Relaxed structures: C2H8N2

In C2H8N2, every C atom was replaced by Si or Ge. Each began in the structure of C2H8N2, and the atoms and the lattice relaxed within its symmetry.

C2H8N2 (P21/c), relaxed in HSE06+D3 (VASP):
{"group": "P2_1/c", "cell": {"a": 5.0, "b": 5.109, "c": 7.079, "beta": 111.04}, "sites": [["C", "4e", 0.4607, 0.118, 0.9293], ["H", "4e", 0.0323, 0.0502, 0.7977], ["H", "4e", 0.1172, 0.2419, 0.9946], ["H", "4e", 0.3989, 0.7182, 0.9979], ["H", "4e", 0.4934, 0.5715, 0.7068], ["N", "4e", 0.1631, 0.2018, 0.8691]]}

C2H8N2 (P21/c), relaxed in rVV10 (our DFT code):
{"group": "P2_1/c", "cell": {"a": 5.003, "b": 5.102, "c": 6.963, "beta": 110.3}, "sites": [["C", "4e", 0.4619, 0.1203, 0.9289], ["H", "4e", 0.0314, 0.0526, 0.7976], ["H", "4e", 0.1171, 0.2419, 0.0012], ["H", "4e", 0.3971, 0.7156, 0.9961], ["H", "4e", 0.4932, 0.5749, 0.7115], ["N", "4e", 0.1621, 0.2067, 0.8704]]}

C2H8N2 (P21/c), relaxed in r2SCAN+D3(BJ) (our DFT code):
{"group": "P2_1/c", "cell": {"a": 4.911, "b": 5.064, "c": 6.971, "beta": 110.24}, "sites": [["C", "4e", 0.464, 0.1208, 0.9301], ["H", "4e", 0.0291, 0.0605, 0.8009], ["H", "4e", 0.1194, 0.2476, 0.0034], ["H", "4e", 0.3894, 0.7177, 0.9952], ["H", "4e", 0.4917, 0.5741, 0.7095], ["N", "4e", 0.1634, 0.2121, 0.8735]]}

Si2H8N2 (P21/c), unstable to distortion according to a learned potential, relaxed in HSE06+D3 (VASP):
{"group": "P2_1/c", "cell": {"a": 5.351, "b": 6.171, "c": 8.678, "beta": 114.94}, "sites": [["H", "4e", 0.0509, 0.6419, 0.7154], ["H", "4e", 0.0553, 0.203, 0.4548], ["H", "4e", 0.3744, 0.6679, 0.0071], ["H", "4e", 0.4491, 0.1023, 0.7487], ["N", "4e", 0.0979, 0.2468, 0.8576], ["Si", "4e", 0.4293, 0.1524, 0.911]]}

Si2H8N2 (P21/c), unstable to distortion according to a learned potential, relaxed in rVV10 (our DFT code):
{"group": "P2_1/c", "cell": {"a": 5.237, "b": 6.103, "c": 8.43, "beta": 114.27}, "sites": [["H", "4e", 0.0487, 0.1953, 0.4584], ["H", "4e", 0.059, 0.6488, 0.7182], ["H", "4e", 0.3656, 0.6621, 0.0047], ["H", "4e", 0.4521, 0.1092, 0.7414], ["N", "4e", 0.0917, 0.2416, 0.3554], ["Si", "4e", 0.4318, 0.1571, 0.9102]]}

Si2H8N2 (P21/c), unstable to distortion according to a learned potential, relaxed in r2SCAN+D3(BJ) (our DFT code):
{"group": "P2_1/c", "cell": {"a": 5.222, "b": 6.084, "c": 8.421, "beta": 114.57}, "sites": [["H", "4e", 0.0512, 0.1954, 0.46], ["H", "4e", 0.0605, 0.6491, 0.7155], ["H", "4e", 0.3674, 0.6632, 0.0045], ["H", "4e", 0.449, 0.1093, 0.7422], ["N", "4e", 0.0919, 0.2436, 0.3576], ["Si", "4e", 0.4296, 0.1566, 0.9106]]}

Ge2H8N2 (P21/c), unstable to distortion according to a learned potential, relaxed in HSE06+D3 (VASP):
{"group": "P2_1/c", "cell": {"a": 5.479, "b": 6.219, "c": 8.799, "beta": 114.52}, "sites": [["Ge", "4e", 0.4419, 0.1556, 0.9087], ["H", "4e", 0.0345, 0.6404, 0.7172], ["H", "4e", 0.0604, 0.2037, 0.4468], ["H", "4e", 0.3659, 0.6593, 0.0068], ["H", "4e", 0.4649, 0.1023, 0.7452], ["N", "4e", 0.0966, 0.2412, 0.3458]]}

Ge2H8N2 (P21/c), unstable to distortion according to a learned potential, relaxed in rVV10 (our DFT code):
{"group": "P2_1/c", "cell": {"a": 5.356, "b": 6.167, "c": 8.561, "beta": 114.17}, "sites": [["Ge", "4e", 0.4432, 0.1612, 0.9073], ["H", "4e", 0.0474, 0.6528, 0.72], ["H", "4e", 0.0531, 0.1925, 0.4515], ["H", "4e", 0.3544, 0.6525, 0.0049], ["H", "4e", 0.4615, 0.1106, 0.7349], ["N", "4e", 0.0864, 0.225, 0.3441]]}

Ge2H8N2 (P21/c), unstable to distortion according to a learned potential, relaxed in r2SCAN+D3(BJ) (our DFT code):
{"group": "P2_1/c", "cell": {"a": 5.348, "b": 6.134, "c": 8.556, "beta": 114.43}, "sites": [["Ge", "4e", 0.4426, 0.1596, 0.9088], ["H", "4e", 0.0446, 0.6504, 0.7155], ["H", "4e", 0.0595, 0.194, 0.4541], ["H", "4e", 0.3571, 0.6557, 0.0037], ["H", "4e", 0.4607, 0.1093, 0.7386], ["N", "4e", 0.0911, 0.2294, 0.3477]]}
